Computed properties of BaSrIrGa (R3m)

The starting structure is a calculated one from the Alexandria database (agm005189896).

Method
The geometry is from r2SCAN (our DFT code, 500 eV cutoff) under symmetry constraints. Values from the hybrid HSE06 (our DFT code) follow a separate relaxation.

Computing times, on virtual CPUs of a shared AMD EPYC server
Method | k-points | One run
r2SCAN (our DFT code) | 10×10×10 | 95 s on 1 CPU
r2SCAN+rVV10 (our DFT code) | 10×10×10 | 52 s on 1 CPU
HSEsol (our DFT code) | 8×8×8 | 56 s on 6 CPUs
HSE06 (our DFT code) | 8×8×8 | 49 s on 8 CPUs
One run is the wall time to compute the 4-atom cell from scratch, at fixed geometry with those k-points, plus any analysis of its bands, orbitals and charges, which differs between methods.

The plasma energy is the unscreened one, from the bands' slopes on the Fermi surface, which was sampled on a fine grid of its own, and not on the k-mesh. It is not the plasmon's energy, which is shifted by transitions between bands. Among metals that have been measured, Drude fits to optical data mostly come within 10% of such values for simple and noble metals. They are up to about 40% lower for transition metals and their compounds, and lower still for strongly correlated ones. The mean over directions is a root mean square, and can be far from the value in any one direction: here the values in the basal plane and along c differ by a factor of up to 1.6. Spin-orbit coupling can matter with Ir: in tests on metals with 5d elements, it lowered the plasma energy by 5% typically and 17% at most. The product ρλ of resistivity and mean free path follows from the Fermi surface alone, which was sampled on a fine grid of its own, and not on the k-mesh. It assumes one mean free path λ for all electrons, and gives neither ρ nor λ by itself. The smaller it is, the less resistivity a thin film's or wire's surfaces add. As a guide to real films it is rough: among metals that have been measured, fits to resistivity against thickness match it for some, and are larger for most, at times tenfold. The mean over directions is a harmonic one, and can be far from the value in any one direction: here the values in the basal plane and along c differ by a factor of up to 1.9. Spin-orbit coupling can matter with Ir: in tests on W and Pt, it raised ρλ by 10 to 25%. HSE06 tends to make a metal's bands too wide and its moments too large, so a GGA is often nearer to measurement.

Structure
The crystal is trigonal (R3m). Its primitive cell in extended XYZ format, in Å:
4
Lattice="-2.1793 3.7747 0 2.1793 3.7747 0 2.1793 -1.2582 -8.5271" pbc="T T T"
Ga 0 2.516 -2.254
Sr 2.179 3.775 -4.273
Ba 2.179 3.775 -0.036
Ir 0 5.033 -2.215

Properties
Property | Method and value
Formation energy (eV/atom) | r2SCAN gives −0.484, HSE06 gives −0.448
Volume per atom (Å³) | r2SCAN gives 35.07, HSE06 gives 35.15
Drude plasma energy (mean over directions), in eV | r2SCAN gives 1.70
Resistivity times mean free path, ρλ (mean over directions), in 10⁻¹⁶ Ω m² | r2SCAN gives 52.7

It has no band gap in r2SCAN. It has none in HSEsol or HSE06 either. PBEsol in our DFT code disagrees on the resistivity times mean free path, ρλ (mean over directions), giving 36.5 × 10⁻¹⁶ Ω m². LDA in the program GPAW disagrees on the volume per atom, giving 32.35 Å³.

Stability
At 0 K, r2SCAN finds no imaginary vibration in a supercell of 256 atoms.